Trigonal RuAg3Co2 from first principles

This crystal was modelled from RuNi3Cu2 (P3m1; itself made from Ni by substitution) by replacing Cu by Co, then replacing Ni by Ag.

Method
Structure relaxed by r2SCAN in the program VASP. Also run on that structure: mTASK (VASP). Relaxed separately: PBEsol (VASP) and the machine-learned potential PET-OMat-S.

Computing times, on virtual CPUs of a shared AMD EPYC server
Method | k-points | One run
r2SCAN (VASP) | 17×17×3 | not given
PBEsol (VASP) | 17×17×3 | not given
mTASK (VASP) | 17×17×3 | not given
rSCAN (Quantum ESPRESSO) | 17×17×3 | 22 min on 16 CPUs
PET-OMat-S | n/a | under 1 s on 1 CPU
PBEsol+DMFT (w2dynamics) | 18×18×4 | not given
One run is the wall time to compute the 6-atom cell from scratch, at fixed geometry with those k-points, plus any analysis of its bands, orbitals and charges, which differs between methods. DMFT's k-points and times are for primitive cells, which can have fewer atoms, and one run covers its bands and all the iterations of its loop.

r2SCAN tends to overstate a metal's moments. Optical values are for the mean permittivity over polarisations, from direct transitions, broadened by 0.1 eV or more, and lack excitons, local fields and phonons. They have a k-mesh of their own (28×28×6), which can leave them a few per cent off. Free electrons have Gaussian fillings of 0.2 eV here, and an assumed damping of 0.1 eV. In tests on known metals, the reflectance of orange or red light was typically 5 points off, but up to 30 in coloured ones such as copper and gold. In tests on known crystals, the index and extinction at 193 nm were typically 0.1 off, and at times 0.6. mTASK is a more strongly nonlocal form of the meta-GGA TASK, made for the gaps of low-dimensional materials. The density of states is a broadened average over interpolated bands, and can be 20% or more from the value at the Fermi level itself. The spins were started parallel, and another order may lie lower.

Structure
The crystal is trigonal (P3m1). Its primitive cell in POSCAR format:
RuAg3Co2
1.0
2.7516 0 0
-1.3758 2.383 0
0 0 13.4398
Ag Co Ru
3 2 1
Direct
0 0 0.9965
0.3333 0.6667 0.1802
0.6667 0.3333 0.8117
0 0 0.5092
0.3333 0.6667 0.6426
0.6667 0.3333 0.3598

Properties
Property | Method and value
Formation energy (eV/atom) | r2SCAN gives 0.254, PBEsol gives 0.268, PET-OMat-S gives 0.260
Spin moment per atom (μB) | r2SCAN gives 0.85, PBEsol gives 0.55, mTASK gives 0.90
Volume per atom (Å³) | r2SCAN gives 14.69, PBEsol gives 14.04, PET-OMat-S gives 14.82
Reflectance at 589 nm (%) | r2SCAN gives 71.6, PBEsol gives 72.1
Refractive index at 589 nm | r2SCAN gives 2.04, PBEsol gives 2.05
Extinction coefficient at 193 nm | r2SCAN gives 1.76, PBEsol gives 1.72
Bulk modulus (GPa) | PET-OMat-S gives 136
Density of states at E_F (states/eV per atom) | r2SCAN gives 0.68, PBEsol gives 0.92, mTASK gives 0.55

It has no band gap in r2SCAN, and the states at the Fermi level are mainly Co d and Ru d. Dynamical mean-field theory (PBEsol+DMFT in w2dynamics; U = 7.3 eV and J = 0.88 eV on Co d; U = 4.7 eV and J = 0.62 eV on Ru d) describes the paramagnet at 600 K. Such results depend on U and J. The paramagnet is a metal whose quasiparticles are damped, so its mass enhancement is rough. It has a mass enhancement of 2.9 and unscreened d moments of up to 1.3 μB.

Stability
At 0 K, PET-OMat-S finds no imaginary vibration at the zone centre. In r2SCAN it is unstable against its elements.